Relaxed structures: ZrNbCN

In ZrNbCN, every Nb atom was replaced by V or Ta. Each began in the structure of ZrNbCN, and the atoms and the lattice relaxed within its symmetry.

ZrVCN (P4/mmm), unstable to distortion according to a learned potential, relaxed in PBEsol (VASP) (doubtful):
{"group": "P4/mmm", "cell": {"a": 3.149, "c": 4.313}, "sites": [["C", "1d", 0.5, 0.5, 0.5], ["N", "1a", 0, 0, 0], ["V", "1c", 0.5, 0.5, 0], ["Zr", "1b", 0, 0, 0.5]]}

ZrVCN (P4/mmm), unstable to distortion according to a learned potential, relaxed in r2SCAN (VASP) (doubtful):
{"group": "P4/mmm", "cell": {"a": 3.178, "c": 4.338}, "sites": [["C", "1d", 0.5, 0.5, 0.5], ["N", "1a", 0, 0, 0], ["V", "1c", 0.5, 0.5, 0], ["Zr", "1b", 0, 0, 0.5]]}

ZrVCN (P4/mmm), unstable to distortion according to a learned potential, relaxed in PBE (SIESTA) (doubtful):
{"group": "P4/mmm", "cell": {"a": 3.188, "c": 4.361}, "sites": [["C", "1d", 0.5, 0.5, 0.5], ["N", "1a", 0, 0, 0], ["V", "1c", 0.5, 0.5, 0], ["Zr", "1b", 0, 0, 0.5]]}

ZrTaCN (P4/mmm), relaxed in PBEsol (VASP):
{"group": "P4/mmm", "cell": {"a": 3.201, "c": 4.47}, "sites": [["C", "1d", 0.5, 0.5, 0.5], ["N", "1a", 0, 0, 0], ["Ta", "1c", 0.5, 0.5, 0], ["Zr", "1b", 0, 0, 0.5]]}

ZrTaCN (P4/mmm), relaxed in PBE (GPAW):
{"group": "P4/mmm", "cell": {"a": 3.226, "c": 4.498}, "sites": [["C", "1d", 0.5, 0.5, 0.5], ["N", "1a", 0, 0, 0], ["Ta", "1c", 0.5, 0.5, 0], ["Zr", "1b", 0, 0, 0.5]]}

ZrTaCN (P4/mmm), relaxed in r2SCAN (VASP):
{"group": "P4/mmm", "cell": {"a": 3.227, "c": 4.49}, "sites": [["C", "1d", 0.5, 0.5, 0.5], ["N", "1a", 0, 0, 0], ["Ta", "1c", 0.5, 0.5, 0], ["Zr", "1b", 0, 0, 0.5]]}
